Crystal record: Zr2MoRh (Fm-3m)

The starting structure is a calculated one from the Alexandria database (agm002194183).

Method
Our DFT code relaxed the cell in r2SCAN, with our DFT code's soft PAW datasets, plane waves to 500 eV, Gaussian smearing of 0.1 eV. A copy was also relaxed with the hybrid HSE06 (our DFT code).

Computing times, on virtual CPUs of a shared Intel Xeon server
Method | k-points | One run
r2SCAN (our DFT code) | 10×10×10 | 37 s on 1 CPU
mBEEF (VASP) | 10×10×10 | not given
r2SCAN+rVV10+SOC (our DFT code) | 10×10×10 | 88 s on 1 CPU
HSE06 (our DFT code) | 8×8×8 | 74 s on 4 CPUs
One run is the wall time to compute the 4-atom cell from scratch, at fixed geometry with those k-points, plus any analysis of its bands, orbitals and charges, which differs between methods.

The plasma energy is the unscreened one, from the bands' slopes on the Fermi surface, which was sampled on a fine grid of its own, and not on the k-mesh. It is not the plasmon's energy, which is shifted by transitions between bands. Among metals that have been measured, Drude fits to optical data mostly come within 10% of such values for simple and noble metals. They are up to about 40% lower for transition metals and their compounds, and lower still for strongly correlated ones. The resistivity is only the part that phonons cause in a perfect, ordered crystal, by the Boltzmann equation with harmonic phonons and no thermal expansion. In tests, half of 74 compounds measured 1.1 to 2 times r2SCAN's value, or 1.2 to 2.1 times PBEsol's, in part from their defects. A quarter measured more, carbides often several times as much, and a few about a third less than was computed. HSE06 tends to make a metal's bands too wide and its moments too large, so a GGA is often nearer to measurement.

Properties
Formation energy (eV/atom): r2SCAN gives −0.457, HSE06 gives −0.528
Volume per atom (Å³): r2SCAN gives 17.87, HSE06 gives 17.67
Resistivity from phonons at 300 K (mean over directions), in μΩ cm: r2SCAN gives 14.2
Drude plasma energy (mean over directions), in eV: r2SCAN gives 5.34

It has no band gap in r2SCAN, and the states at the Fermi level are mainly Mo d and Zr d. It has none in HSE06 either.

Stability
At 0 K, r2SCAN finds no imaginary vibration in a supercell of 256 atoms.

Structure
The crystal is cubic (Fm-3m). Its primitive cell in POSCAR format:
Zr2MoRh
1.0
0 3.2939 3.2939
3.2939 0 3.2939
3.2939 3.2939 0
Zr Mo Rh
2 1 1
Direct
0.25 0.25 0.25
0.75 0.75 0.75
0 0 0
0.5 0.5 0.5